Relaxed structures: Sb4As3Br3

One point defect at a time was put into Sb4As3Br3: Br-on-As antisite (3-fold site); As vacancy (6-fold site); Sb vacancy (site 2 of 2). The perfect cell has 40 atoms. Its lattice was held, and the atoms relaxed.

Sb4As3Br3 (P-1), relaxed in PBE+D3(BJ):
{"group": "P-1", "cell": {"a": 4.036, "b": 7.314, "c": 9.648, "alpha": 95.82, "beta": 102.07, "gamma": 90.0}, "sites": [["As", "1e", 0.5, 0.5, 0], ["As", "2i", 0.1861, 0.4135, 0.3718], ["Br", "1a", 0, 0, 0], ["Br", "2i", 0.3175, 0.1184, 0.6349], ["Sb", "2i", 0.0929, 0.6684, 0.1856], ["Sb", "2i", 0.394, 0.757, 0.788]]}

A neutral Br-on-As antisite (3-fold site) in Sb4As3Br3 (P-1), 40-atom cell, relaxed in PBE+D3(BJ):
40
Lattice="-0.7716 8.0717 7.2733 -0.7716 -8.0717 7.2733 9.4351 -6.0538 0.0171" pbc="T T T"
Br 9.412 -6.032 0.025
Br 5.901 -4.089 0.978
Sb 1.639 -2.256 1.584
Sb 7.388 -6.039 2.412
Br 3.148 0.017 2.754
As 3.196 -4.037 2.975
As -0.337 -2.037 3.583
As -0.352 2.009 3.589
As 5.437 -6.035 4.31
As 5.368 -1.959 4.349
Sb 1.28 -3.995 4.844
Sb 1.371 3.989 4.833
Sb 1.04 -0.019 4.919
Sb 6.759 -8.123 5.456
Sb 6.754 -3.956 5.488
Sb 6.777 0.033 5.602
Br 2.822 2.053 6.299
Br 2.823 -6.02 6.411
Br 2.7 -2.06 6.485
Br -0.65 0.009 7.005
Br -0.71 -4.012 7.424
Br -0.682 4.005 7.417
Br 5.255 -8.086 8.037
Br 5.204 -4.03 8.096
Br 5.012 0.019 8.22
Sb 0.858 -5.823 8.85
Sb 1.096 -1.914 9.2
Sb 1.184 1.916 9.159
Sb 6.909 -6.085 9.674
Sb 6.563 -10.029 9.829
Sb 6.484 -2.054 9.808
As 2.446 -4.011 10.184
As 2.562 -0.018 10.457
As -1.134 2.025 10.948
As 8.234 -8.084 11.075
As 4.844 -6.05 11.399
As 4.545 -2.052 11.614
Sb 0.509 0.036 12.189
Sb 6.039 -4.044 12.774
Br 2.045 -2.129 13.714

A neutral As vacancy (6-fold site) in Sb4As3Br3 (P-1), 40-atom cell, relaxed in PBE+D3(BJ):
{"group": "P-1", "cell": {"a": 10.893, "b": 10.893, "c": 11.21, "alpha": 70.03, "beta": 62.69, "gamma": 84.36}, "sites": [["As", "1d", 0.5, 0, 0], ["As", "2i", 0.0263, 0.4389, 0.3816], ["As", "2i", 0.2257, 0.8144, 0.617], ["As", "2i", 0.2361, 0.7449, 0.0019], ["As", "2i", 0.2762, 0.6939, 0.3667], ["As", "2i", 0.4651, 0.0552, 0.6322], ["Br", "2i", 0.0871, 0.1832, 0.637], ["Br", "2i", 0.1305, 0.1276, 0.9921], ["Br", "2i", 0.1791, 0.0556, 0.3469], ["Br", "2i", 0.3345, 0.4474, 0.6183], ["Br", "2i", 0.3789, 0.3737, 0.9956], ["Br", "2i", 0.4306, 0.3096, 0.353], ["Sb", "2i", 0.0274, 0.3193, 0.2027], ["Sb", "2i", 0.0497, 0.3974, 0.8058], ["Sb", "2i", 0.1935, 0.9624, 0.784], ["Sb", "2i", 0.2153, 0.896, 0.1853], ["Sb", "2i", 0.2637, 0.612, 0.8094], ["Sb", "2i", 0.2965, 0.5464, 0.2022], ["Sb", "2i", 0.4545, 0.2046, 0.7891], ["Sb", "2i", 0.4859, 0.1491, 0.1755]]}

A neutral Sb vacancy (site 2 of 2) in Sb4As3Br3 (P-1), 40-atom cell, relaxed in PBE+D3(BJ):
39
Lattice="-0.7716 8.0717 7.2733 -0.7716 -8.0717 7.2733 9.4351 -6.0538 0.0171" pbc="T T T"
Br 5.758 -4.05 0.889
Sb 1.826 -2.046 1.811
Sb 7.471 -6.154 2.373
Sb 6.921 -2.123 2.586
As 3.418 -0.098 2.92
As 3.062 -4.126 3.051
As 0.302 1.908 3.184
As 9.005 -8.063 3.689
As 4.848 -1.697 4.19
As 5.717 -5.809 4.354
Sb 1.405 -0.014 4.688
Sb 1.409 3.911 4.792
Sb 7.535 -3.843 4.872
Sb 1.135 -4.122 5.045
Sb 6.764 -0.087 5.465
Sb 6.969 -7.849 5.6
Br 2.561 -5.985 6.386
Br 2.769 2.036 6.479
Br 2.779 -2.097 6.816
Br 8.585 -6.206 7.156
Br 8.556 -10.131 7.33
Br -0.778 4.062 7.418
Br 5.123 -7.721 7.966
Br 5.397 -4.027 8.085
Br 5.102 0.108 8.234
Sb 1.186 -2.059 9.089
Sb 0.903 1.982 9.105
Sb 6.673 -6.152 9.731
Sb 6.544 -2.135 9.705
As 2.819 -3.78 10.411
As 2.315 0.031 10.352
As 8.179 -8.202 10.949
As 8.214 -4.009 11.029
As 4.694 -6.1 11.543
As 4.47 -2.187 11.579
Sb 0.277 -0.147 12.19
Sb 5.989 -4.089 12.832
Br 1.939 -1.905 13.882
Br 7.823 -6.08 14.491
